Relaxed structures: In3Ga3N4As2

Biaxial strain was applied to In3Ga3N4As2 in the (001) plane. Positive strain is tensile. Indices refer to the conventional cell of the ordered crystal (Cm). The atoms and the rest of the lattice relaxed, so that the only stress is the imposed one.

In3Ga3N4As2 (Cm), +1% biaxial strain in the (001) plane, relaxed in PBEsol (VASP):
{"group": "Cm", "cell": {"a": 13.584, "b": 3.573, "c": 8.684, "beta": 105.75}, "sites": [["As", "2a", 0.3173, 0, 0.014], ["As", "2a", 0.4999, 0.5, 0.3601], ["Ga", "2a", 0.0671, 0, 0.6384], ["Ga", "2a", 0.204, 0.5, 0.917], ["Ga", "2a", 0.2681, 0.5, 0.5718], ["In", "2a", 0.1256, 0, 0.19], ["In", "2a", 0.3653, 0, 0.3244], ["In", "2a", 0.4549, 0, 0.8588], ["N", "2a", 0.1042, 0.5, 0.0408], ["N", "2a", 0.15, 0.5, 0.687], ["N", "2a", 0.2501, 0, 0.4485], ["N", "2a", 0.4335, 0.5, 0.7091]]}

In3Ga3N4As2 (Cm), +2% biaxial strain in the (001) plane, relaxed in PBEsol (VASP):
{"group": "Cm", "cell": {"a": 13.719, "b": 3.608, "c": 8.602, "beta": 105.84}, "sites": [["As", "2a", 0.3159, 0, 0.0113], ["As", "2a", 0.4982, 0.5, 0.3572], ["Ga", "2a", 0.0665, 0, 0.6379], ["Ga", "2a", 0.2038, 0.5, 0.9171], ["Ga", "2a", 0.2665, 0.5, 0.5716], ["In", "2a", 0.1268, 0, 0.1918], ["In", "2a", 0.3661, 0, 0.3252], ["In", "2a", 0.4559, 0, 0.8605], ["N", "2a", 0.1052, 0.5, 0.0427], ["N", "2a", 0.1492, 0.5, 0.685], ["N", "2a", 0.2506, 0, 0.4482], ["N", "2a", 0.4353, 0.5, 0.7115]]}

In3Ga3N4As2 (Cm), +3% biaxial strain in the (001) plane, relaxed in PBEsol (VASP):
{"group": "Cm", "cell": {"a": 13.856, "b": 3.643, "c": 8.557, "beta": 104.39}, "sites": [["As", "2a", 0.316, 0, 0.0075], ["As", "2a", 0.4968, 0.5, 0.3618], ["Ga", "2a", 0.0684, 0, 0.6436], ["Ga", "2a", 0.2062, 0.5, 0.9168], ["Ga", "2a", 0.2436, 0.5, 0.549], ["In", "2a", 0.1239, 0, 0.188], ["In", "2a", 0.3657, 0, 0.322], ["In", "2a", 0.4619, 0, 0.8668], ["N", "2a", 0.1091, 0.5, 0.0471], ["N", "2a", 0.1484, 0.5, 0.6845], ["N", "2a", 0.2452, 0, 0.4391], ["N", "2a", 0.4548, 0.5, 0.7337]]}

In3Ga3N4As2 (Cm), +3% biaxial strain in the (001) plane, other dimensions held, relaxed in PBEsol (VASP):
{"group": "Cm", "cell": {"a": 13.853, "b": 3.643, "c": 8.785, "beta": 106.01}, "sites": [["As", "2a", 0.3179, 0, 0.0102], ["As", "2a", 0.4981, 0.5, 0.3625], ["Ga", "2a", 0.0676, 0, 0.6427], ["Ga", "2a", 0.2057, 0.5, 0.918], ["Ga", "2a", 0.2488, 0.5, 0.5557], ["In", "2a", 0.1222, 0, 0.1875], ["In", "2a", 0.3644, 0, 0.3224], ["In", "2a", 0.4595, 0, 0.862], ["N", "2a", 0.1087, 0.5, 0.0452], ["N", "2a", 0.1501, 0.5, 0.6865], ["N", "2a", 0.2466, 0, 0.441], ["N", "2a", 0.4505, 0.5, 0.7263]]}
